Relaxed structures: InGa7Se6S2

A uniaxial stress strained InGa7Se6S2 along [11-20]. Positive strain is tensile. Indices refer to the conventional cell of the ordered crystal (P3m1). The atoms and the rest of the lattice relaxed, so that the only stress is the imposed one.

InGa7Se6S2 (P3m1), relaxed in r2SCAN+D3(BJ)-ATM:
{"group": "P3m1", "cell": {"a": 3.746, "c": 32.31}, "sites": [["Ga", "1a", 0, 0, 0.0419], ["Ga", "1a", 0, 0, 0.4599], ["Ga", "1a", 0, 0, 0.5353], ["Ga", "1c", "2/3", "1/3", 0.2173], ["Ga", "1c", "2/3", "1/3", 0.2926], ["Ga", "1c", "2/3", "1/3", 0.7103], ["Ga", "1c", "2/3", "1/3", 0.7857], ["In", "1a", 0, 0, 0.9611], ["S", "1b", "1/3", "2/3", 0.8163], ["S", "1c", "2/3", "1/3", 0.4292], ["Se", "1b", "1/3", "2/3", 0.1814], ["Se", "1b", "1/3", "2/3", 0.3284], ["Se", "1b", "1/3", "2/3", 0.6744], ["Se", "1c", "2/3", "1/3", 0.0779], ["Se", "1c", "2/3", "1/3", 0.5711], ["Se", "1c", "2/3", "1/3", 0.9173]]}

InGa7Se6S2 (P3m1), -2% uniaxial strain along [11-20], relaxed in r2SCAN+D3(BJ):
{"group": "Cm", "cell": {"a": 6.513, "b": 3.667, "c": 32.266, "beta": 90.0}, "sites": [["Ga", "2a", 0.0042, 0, 0.5402], ["Ga", "2a", 0.0048, 0, 0.958], ["Ga", "2a", 0.0054, 0, 0.4648], ["Ga", "2a", 0.3302, 0, 0.2143], ["Ga", "2a", 0.3307, 0, 0.7827], ["Ga", "2a", 0.3308, 0, 0.7075], ["Ga", "2a", 0.3314, 0, 0.2897], ["In", "2a", 0.0059, 0, 0.0387], ["S", "2a", 0.1617, 0.5, 0.1832], ["S", "2a", 0.3358, 0, 0.5714], ["Se", "2a", 0.1615, 0.5, 0.8191], ["Se", "2a", 0.1615, 0.5, 0.6712], ["Se", "2a", 0.1621, 0.5, 0.326], ["Se", "2a", 0.3355, 0, 0.0831], ["Se", "2a", 0.3357, 0, 0.9216], ["Se", "2a", 0.3361, 0, 0.4285]]}

InGa7Se6S2 (P3m1), -2% uniaxial strain along [11-20], relaxed in rVV10:
{"group": "Cm", "cell": {"a": 6.666, "b": 3.754, "c": 32.125, "beta": 90.0}, "sites": [["Ga", "2a", 0.0033, 0, 0.5411], ["Ga", "2a", 0.0039, 0, 0.9572], ["Ga", "2a", 0.0046, 0, 0.4639], ["Ga", "2a", 0.3306, 0, 0.2134], ["Ga", "2a", 0.3316, 0, 0.7834], ["Ga", "2a", 0.3316, 0, 0.7064], ["Ga", "2a", 0.332, 0, 0.2906], ["In", "2a", 0.0051, 0, 0.0398], ["S", "2a", 0.1624, 0.5, 0.1818], ["S", "2a", 0.3353, 0, 0.5729], ["Se", "2a", 0.1625, 0.5, 0.6692], ["Se", "2a", 0.1625, 0.5, 0.8208], ["Se", "2a", 0.1628, 0.5, 0.3279], ["Se", "2a", 0.3347, 0, 0.085], ["Se", "2a", 0.3349, 0, 0.9198], ["Se", "2a", 0.3355, 0, 0.4267]]}

InGa7Se6S2 (P3m1), -2% uniaxial strain along [11-20], relaxed in r2SCAN+D3(BJ)-ATM:
{"group": "Cm", "cell": {"a": 6.52, "b": 3.671, "c": 32.451, "beta": 90.01}, "sites": [["Ga", "2a", 0.0044, 0, 0.54], ["Ga", "2a", 0.0051, 0, 0.9583], ["Ga", "2a", 0.0056, 0, 0.4649], ["Ga", "2a", 0.3298, 0, 0.2144], ["Ga", "2a", 0.3305, 0, 0.7077], ["Ga", "2a", 0.3305, 0, 0.7826], ["Ga", "2a", 0.3311, 0, 0.2895], ["In", "2a", 0.0062, 0, 0.0386], ["S", "2a", 0.1614, 0.5, 0.1835], ["S", "2a", 0.336, 0, 0.571], ["Se", "2a", 0.1613, 0.5, 0.6716], ["Se", "2a", 0.1613, 0.5, 0.8187], ["Se", "2a", 0.1618, 0.5, 0.3256], ["Se", "2a", 0.3358, 0, 0.0827], ["Se", "2a", 0.336, 0, 0.922], ["Se", "2a", 0.3363, 0, 0.4289]]}

InGa7Se6S2 (P3m1), -2% uniaxial strain along [11-20], relaxed in HSE06+D3(BJ):
{"group": "Cm", "cell": {"a": 6.466, "b": 3.64, "c": 31.452, "beta": 90.01}, "sites": [["Ga", "2a", 0.0047, 0, 0.541], ["Ga", "2a", 0.0055, 0, 0.9572], ["Ga", "2a", 0.0059, 0, 0.4636], ["Ga", "2a", 0.3295, 0, 0.2131], ["Ga", "2a", 0.3306, 0, 0.7069], ["Ga", "2a", 0.3306, 0, 0.7841], ["Ga", "2a", 0.3308, 0, 0.2905], ["In", "2a", 0.0066, 0, 0.0396], ["S", "2a", 0.1608, 0.5, 0.1812], ["S", "2a", 0.336, 0, 0.573], ["Se", "2a", 0.1612, 0.5, 0.6695], ["Se", "2a", 0.1612, 0.5, 0.8215], ["Se", "2a", 0.1613, 0.5, 0.3279], ["Se", "2a", 0.3361, 0, 0.085], ["Se", "2a", 0.3361, 0, 0.9197], ["Se", "2a", 0.3364, 0, 0.4263]]}

InGa7Se6S2 (P3m1), -1% uniaxial strain along [11-20], relaxed in r2SCAN+D3(BJ):
{"group": "Cm", "cell": {"a": 6.496, "b": 3.705, "c": 32.185, "beta": 90.0}, "sites": [["Ga", "2a", 0.001, 0, 0.4597], ["Ga", "2a", 0.001, 0, 0.042], ["Ga", "2a", 0.0016, 0, 0.5354], ["Ga", "2a", 0.333, 0, 0.7858], ["Ga", "2a", 0.3332, 0, 0.2172], ["Ga", "2a", 0.3332, 0, 0.2927], ["Ga", "2a", 0.3336, 0, 0.7102], ["In", "2a", 0.0016, 0, 0.9611], ["S", "2a", 0.1655, 0.5, 0.8167], ["S", "2a", 0.3335, 0, 0.4287], ["Se", "2a", 0.1653, 0.5, 0.1809], ["Se", "2a", 0.1653, 0.5, 0.3289], ["Se", "2a", 0.1656, 0.5, 0.6739], ["Se", "2a", 0.3331, 0, 0.9168], ["Se", "2a", 0.3332, 0, 0.0784], ["Se", "2a", 0.3336, 0, 0.5715]]}

InGa7Se6S2 (P3m1), -1% uniaxial strain along [11-20], relaxed in rVV10:
{"group": "Cm", "cell": {"a": 6.65, "b": 3.792, "c": 32.054, "beta": 90.0}, "sites": [["Ga", "2a", 0.0016, 0, 0.5412], ["Ga", "2a", 0.0019, 0, 0.9572], ["Ga", "2a", 0.0023, 0, 0.4638], ["Ga", "2a", 0.332, 0, 0.2133], ["Ga", "2a", 0.3325, 0, 0.7835], ["Ga", "2a", 0.3325, 0, 0.7063], ["Ga", "2a", 0.3327, 0, 0.2907], ["In", "2a", 0.0025, 0, 0.04], ["S", "2a", 0.1646, 0.5, 0.1818], ["S", "2a", 0.3342, 0, 0.5728], ["Se", "2a", 0.1646, 0.5, 0.6692], ["Se", "2a", 0.1646, 0.5, 0.8208], ["Se", "2a", 0.1648, 0.5, 0.3279], ["Se", "2a", 0.334, 0, 0.085], ["Se", "2a", 0.3341, 0, 0.9198], ["Se", "2a", 0.3344, 0, 0.4267]]}

InGa7Se6S2 (P3m1), -1% uniaxial strain along [11-20], relaxed in r2SCAN+D3(BJ)-ATM:
{"group": "Cm", "cell": {"a": 6.503, "b": 3.708, "c": 32.369, "beta": 90.01}, "sites": [["Ga", "2a", 0.0008, 0, 0.0418], ["Ga", "2a", 0.0009, 0, 0.4599], ["Ga", "2a", 0.0014, 0, 0.5352], ["Ga", "2a", 0.3332, 0, 0.7856], ["Ga", "2a", 0.3333, 0, 0.2174], ["Ga", "2a", 0.3334, 0, 0.2925], ["Ga", "2a", 0.3337, 0, 0.7104], ["In", "2a", 0.0016, 0, 0.9612], ["S", "2a", 0.1657, 0.5, 0.8164], ["S", "2a", 0.3333, 0, 0.4291], ["Se", "2a", 0.1653, 0.5, 0.1813], ["Se", "2a", 0.1654, 0.5, 0.3284], ["Se", "2a", 0.1657, 0.5, 0.6744], ["Se", "2a", 0.333, 0, 0.0779], ["Se", "2a", 0.333, 0, 0.9173], ["Se", "2a", 0.3335, 0, 0.5711]]}

InGa7Se6S2 (P3m1), -1% uniaxial strain along [11-20], relaxed in HSE06+D3(BJ):
{"group": "Cm", "cell": {"a": 6.451, "b": 3.678, "c": 31.386, "beta": 90.01}, "sites": [["Ga", "2a", 0.0027, 0, 0.5411], ["Ga", "2a", 0.0032, 0, 0.4635], ["Ga", "2a", 0.0034, 0, 0.9571], ["Ga", "2a", 0.3309, 0, 0.213], ["Ga", "2a", 0.3315, 0, 0.2905], ["Ga", "2a", 0.3316, 0, 0.7068], ["Ga", "2a", 0.3317, 0, 0.7841], ["In", "2a", 0.0038, 0, 0.0397], ["S", "2a", 0.1632, 0.5, 0.1813], ["S", "2a", 0.335, 0, 0.5729], ["Se", "2a", 0.1635, 0.5, 0.3279], ["Se", "2a", 0.1636, 0.5, 0.6696], ["Se", "2a", 0.1637, 0.5, 0.8215], ["Se", "2a", 0.3351, 0, 0.4263], ["Se", "2a", 0.3352, 0, 0.085], ["Se", "2a", 0.3353, 0, 0.9198]]}

InGa7Se6S2 (P3m1), +1% uniaxial strain along [11-20], relaxed in r2SCAN+D3(BJ):
{"group": "Cm", "cell": {"a": 6.464, "b": 3.779, "c": 32.045, "beta": 90.01}, "sites": [["Ga", "2a", 0.0041, 0, 0.5404], ["Ga", "2a", 0.0048, 0, 0.4644], ["Ga", "2a", 0.0051, 0, 0.9579], ["Ga", "2a", 0.1622, 0.5, 0.214], ["Ga", "2a", 0.1629, 0.5, 0.2899], ["Ga", "2a", 0.1633, 0.5, 0.783], ["Ga", "2a", 0.1634, 0.5, 0.7072], ["In", "2a", 0.0058, 0, 0.0392], ["S", "2a", 0.1699, 0.5, 0.5712], ["S", "2a", 0.328, 0, 0.1833], ["Se", "2a", 0.1701, 0.5, 0.4285], ["Se", "2a", 0.1705, 0.5, 0.9217], ["Se", "2a", 0.1705, 0.5, 0.0832], ["Se", "2a", 0.3284, 0, 0.3259], ["Se", "2a", 0.3288, 0, 0.6712], ["Se", "2a", 0.3288, 0, 0.819]]}

InGa7Se6S2 (P3m1), +1% uniaxial strain along [11-20], relaxed in rVV10:
{"group": "Cm", "cell": {"a": 6.616, "b": 3.868, "c": 31.891, "beta": 90.01}, "sites": [["Ga", "2a", 0.0043, 0, 0.5414], ["Ga", "2a", 0.005, 0, 0.4636], ["Ga", "2a", 0.0053, 0, 0.957], ["Ga", "2a", 0.1619, 0.5, 0.213], ["Ga", "2a", 0.1627, 0.5, 0.2909], ["Ga", "2a", 0.1631, 0.5, 0.7061], ["Ga", "2a", 0.1632, 0.5, 0.7838], ["In", "2a", 0.006, 0, 0.0403], ["S", "2a", 0.1702, 0.5, 0.5727], ["S", "2a", 0.3278, 0, 0.1818], ["Se", "2a", 0.1703, 0.5, 0.4267], ["Se", "2a", 0.1707, 0.5, 0.9198], ["Se", "2a", 0.1708, 0.5, 0.085], ["Se", "2a", 0.3282, 0, 0.3279], ["Se", "2a", 0.3286, 0, 0.6692], ["Se", "2a", 0.3287, 0, 0.8208]]}

InGa7Se6S2 (P3m1), +1% uniaxial strain along [11-20], relaxed in r2SCAN+D3(BJ)-ATM:
{"group": "Cm", "cell": {"a": 6.471, "b": 3.783, "c": 32.227, "beta": 90.01}, "sites": [["Ga", "2a", 0.0038, 0, 0.5402], ["Ga", "2a", 0.0045, 0, 0.4646], ["Ga", "2a", 0.0048, 0, 0.9581], ["Ga", "2a", 0.1626, 0.5, 0.2141], ["Ga", "2a", 0.1633, 0.5, 0.2897], ["Ga", "2a", 0.1636, 0.5, 0.7828], ["Ga", "2a", 0.1637, 0.5, 0.7074], ["In", "2a", 0.0054, 0, 0.039], ["S", "2a", 0.1696, 0.5, 0.5708], ["S", "2a", 0.3284, 0, 0.1837], ["Se", "2a", 0.1698, 0.5, 0.4289], ["Se", "2a", 0.1702, 0.5, 0.9221], ["Se", "2a", 0.1702, 0.5, 0.0827], ["Se", "2a", 0.3287, 0, 0.3255], ["Se", "2a", 0.3291, 0, 0.6716], ["Se", "2a", 0.3291, 0, 0.8186]]}

InGa7Se6S2 (P3m1), +2% uniaxial strain along [11-20], relaxed in r2SCAN+D3(BJ):
{"group": "Cm", "cell": {"a": 6.448, "b": 3.817, "c": 31.966, "beta": 90.02}, "sites": [["Ga", "2a", 0.0069, 0, 0.5406], ["Ga", "2a", 0.008, 0, 0.9577], ["Ga", "2a", 0.0082, 0, 0.4644], ["Ga", "2a", 0.1602, 0.5, 0.2139], ["Ga", "2a", 0.1611, 0.5, 0.707], ["Ga", "2a", 0.1611, 0.5, 0.783], ["Ga", "2a", 0.1617, 0.5, 0.2901], ["In", "2a", 0.0094, 0, 0.0393], ["S", "2a", 0.1719, 0.5, 0.5712], ["S", "2a", 0.3252, 0, 0.1834], ["Se", "2a", 0.1721, 0.5, 0.9217], ["Se", "2a", 0.1722, 0.5, 0.4286], ["Se", "2a", 0.1722, 0.5, 0.0831], ["Se", "2a", 0.3252, 0, 0.6712], ["Se", "2a", 0.3254, 0, 0.819], ["Se", "2a", 0.3258, 0, 0.326]]}

InGa7Se6S2 (P3m1), +2% uniaxial strain along [11-20], relaxed in rVV10:
{"group": "Cm", "cell": {"a": 6.599, "b": 3.907, "c": 31.806, "beta": 90.02}, "sites": [["Ga", "2a", 0.0069, 0, 0.5415], ["Ga", "2a", 0.0083, 0, 0.4634], ["Ga", "2a", 0.0086, 0, 0.9569], ["Ga", "2a", 0.1594, 0.5, 0.2129], ["Ga", "2a", 0.1609, 0.5, 0.291], ["Ga", "2a", 0.161, 0.5, 0.706], ["Ga", "2a", 0.1611, 0.5, 0.7839], ["In", "2a", 0.01, 0, 0.0404], ["S", "2a", 0.1721, 0.5, 0.5727], ["S", "2a", 0.3246, 0, 0.1818], ["Se", "2a", 0.1723, 0.5, 0.4267], ["Se", "2a", 0.1729, 0.5, 0.9198], ["Se", "2a", 0.1729, 0.5, 0.0851], ["Se", "2a", 0.3252, 0, 0.3279], ["Se", "2a", 0.3252, 0, 0.6692], ["Se", "2a", 0.3254, 0, 0.8208]]}

InGa7Se6S2 (P3m1), +2% uniaxial strain along [11-20], relaxed in r2SCAN+D3(BJ)-ATM:
{"group": "Cm", "cell": {"a": 6.455, "b": 3.821, "c": 32.145, "beta": 90.02}, "sites": [["Ga", "2a", 0.0066, 0, 0.5404], ["Ga", "2a", 0.0076, 0, 0.9579], ["Ga", "2a", 0.0079, 0, 0.4645], ["Ga", "2a", 0.1606, 0.5, 0.2141], ["Ga", "2a", 0.1614, 0.5, 0.7829], ["Ga", "2a", 0.1614, 0.5, 0.7072], ["Ga", "2a", 0.162, 0.5, 0.2899], ["In", "2a", 0.009, 0, 0.0391], ["S", "2a", 0.1716, 0.5, 0.5708], ["S", "2a", 0.3255, 0, 0.1838], ["Se", "2a", 0.1718, 0.5, 0.9221], ["Se", "2a", 0.1719, 0.5, 0.0827], ["Se", "2a", 0.1719, 0.5, 0.429], ["Se", "2a", 0.3256, 0, 0.6716], ["Se", "2a", 0.3257, 0, 0.8186], ["Se", "2a", 0.3262, 0, 0.3256]]}

InGa7Se6S2 (P3m1), +2% uniaxial strain along [11-20], relaxed in HSE06+D3(BJ):
{"group": "Cm", "cell": {"a": 6.401, "b": 3.789, "c": 31.17, "beta": 90.0}, "sites": [["Ga", "2a", 0.0044, 0, 0.5413], ["Ga", "2a", 0.0055, 0, 0.4632], ["Ga", "2a", 0.0062, 0, 0.9569], ["Ga", "2a", 0.1621, 0.5, 0.2127], ["Ga", "2a", 0.1634, 0.5, 0.2908], ["Ga", "2a", 0.1641, 0.5, 0.7064], ["Ga", "2a", 0.1642, 0.5, 0.7844], ["In", "2a", 0.0074, 0, 0.0401], ["S", "2a", 0.1691, 0.5, 0.5727], ["S", "2a", 0.3268, 0, 0.1814], ["Se", "2a", 0.1694, 0.5, 0.4264], ["Se", "2a", 0.1702, 0.5, 0.0849], ["Se", "2a", 0.1703, 0.5, 0.9199], ["Se", "2a", 0.3273, 0, 0.3278], ["Se", "2a", 0.328, 0, 0.6696], ["Se", "2a", 0.3281, 0, 0.8213]]}

InGa7Se6S2 (P3m1), +2% uniaxial strain along [11-20], other dimensions held, relaxed in r2SCAN+D3(BJ):
{"group": "Cm", "cell": {"a": 6.481, "b": 3.817, "c": 32.125, "beta": 90.0}, "sites": [["Ga", "2a", 0.0046, 0, 0.4596], ["Ga", "2a", 0.0056, 0, 0.5355], ["Ga", "2a", 0.0062, 0, 0.0421], ["Ga", "2a", 0.1616, 0.5, 0.7857], ["Ga", "2a", 0.1626, 0.5, 0.7098], ["Ga", "2a", 0.1633, 0.5, 0.2931], ["Ga", "2a", 0.1633, 0.5, 0.2173], ["In", "2a", 0.0071, 0, 0.9609], ["S", "2a", 0.17, 0.5, 0.4292], ["S", "2a", 0.327, 0, 0.816], ["Se", "2a", 0.1702, 0.5, 0.571], ["Se", "2a", 0.1707, 0.5, 0.9174], ["Se", "2a", 0.171, 0.5, 0.0779], ["Se", "2a", 0.3273, 0, 0.6742], ["Se", "2a", 0.328, 0, 0.3286], ["Se", "2a", 0.3281, 0, 0.1817]]}

InGa7Se6S2 (P3m1), +2% uniaxial strain along [11-20], other dimensions held, relaxed in rVV10:
{"group": "Cm", "cell": {"a": 6.634, "b": 3.907, "c": 31.979, "beta": 90.0}, "sites": [["Ga", "2a", 0.0035, 0, 0.4587], ["Ga", "2a", 0.0042, 0, 0.0429], ["Ga", "2a", 0.0046, 0, 0.5365], ["Ga", "2a", 0.1633, 0.5, 0.787], ["Ga", "2a", 0.1643, 0.5, 0.2162], ["Ga", "2a", 0.1643, 0.5, 0.2938], ["Ga", "2a", 0.1645, 0.5, 0.7092], ["In", "2a", 0.0052, 0, 0.9597], ["S", "2a", 0.1691, 0.5, 0.4278], ["S", "2a", 0.3289, 0, 0.8178], ["Se", "2a", 0.1689, 0.5, 0.9154], ["Se", "2a", 0.1691, 0.5, 0.0797], ["Se", "2a", 0.1694, 0.5, 0.573], ["Se", "2a", 0.3291, 0, 0.1796], ["Se", "2a", 0.3291, 0, 0.3304], ["Se", "2a", 0.3292, 0, 0.6726]]}

InGa7Se6S2 (P3m1), +2% uniaxial strain along [11-20], other dimensions held, relaxed in r2SCAN+D3(BJ)-ATM:
{"group": "Cm", "cell": {"a": 6.488, "b": 3.821, "c": 32.313, "beta": 90.0}, "sites": [["Ga", "2a", 0.0047, 0, 0.4598], ["Ga", "2a", 0.0057, 0, 0.5353], ["Ga", "2a", 0.0065, 0, 0.0419], ["Ga", "2a", 0.1613, 0.5, 0.7855], ["Ga", "2a", 0.1623, 0.5, 0.71], ["Ga", "2a", 0.1632, 0.5, 0.2929], ["Ga", "2a", 0.1632, 0.5, 0.2175], ["In", "2a", 0.0074, 0, 0.961], ["S", "2a", 0.1701, 0.5, 0.4296], ["S", "2a", 0.3267, 0, 0.8156], ["Se", "2a", 0.1704, 0.5, 0.5706], ["Se", "2a", 0.171, 0.5, 0.9178], ["Se", "2a", 0.1713, 0.5, 0.0775], ["Se", "2a", 0.327, 0, 0.6746], ["Se", "2a", 0.3279, 0, 0.3282], ["Se", "2a", 0.3279, 0, 0.1821]]}
